Hexagonal LiNbCl3 from first principles

This crystal was derived from LiTaF3 (P63/mmc; itself made from LiVF3 by substitution) by replacing Ta by Nb, then replacing F by Cl.

Method
Our DFT code relaxed the cell in PBEsol, with our DFT code's soft PAW datasets, plane waves to 420 eV, Gaussian smearing of 0.1 eV. A copy was also relaxed with the machine-learned potential SevenNet-l3i5, r2SCAN (our DFT code) and revPBE (GPAW).

Computing times, on virtual CPUs of a shared Intel Xeon (Granite Rapids) server
Method | k-points | One run
PBEsol (our DFT code) | 5×5×4 | 25 s on 1 CPU
revPBE (GPAW) | 5×5×4 | not given
r2SCAN (our DFT code) | 5×5×4 | 18 s on 1 CPU
SevenNet-l3i5 | n/a | under 1 s on 1 CPU
One run is the wall time to compute the 10-atom cell from scratch, at fixed geometry with those k-points, plus any analysis of its bands, orbitals and charges, which differs between methods.

The cell's proportions changed by 65% as it relaxed. A machine-learned potential finds that this structure, once disturbed, distorts and gains at least 100 meV per atom. The density of states is a broadened average over interpolated bands, and can be 20% or more from the value at the Fermi level itself. PBEsol: This metal's phonons change too much with the k-mesh or smearing to give.

Properties
Property | PBEsol | SevenNet-l3i5 | r2SCAN | revPBE
Formation energy (eV/atom) | −1.172 | −1.195 | −1.332 | −1.094
Volume per atom (Å³) | 27.37 | 29.68 | 28.15 | 29.33
Bulk modulus (GPa) | n/a | 24 | n/a | n/a
Density of states at E_F (states/eV per atom) | 0.46 | n/a | 0.40 | 0.47

It has no band gap in PBEsol, and the states at the Fermi level are mainly Nb d. With 7×7×5 k-points in place of 5×5×4, PBEsol gives a density of states at E_F of 0.14 states/eV per atom.

Stability
At 0 K, PBEsol finds it unstable, with imaginary vibration at the zone centre (down to 294i cm⁻¹).

Structure
The crystal is hexagonal, P63/mmc (No. 194), with a = 7.741 Å, c = 5.274 Å. Its sites are Li 2c (1/3, 2/3, 1/4); Cl 6h (0.1623, 0.3246, 1/4); Nb 2a (0, 0, 0).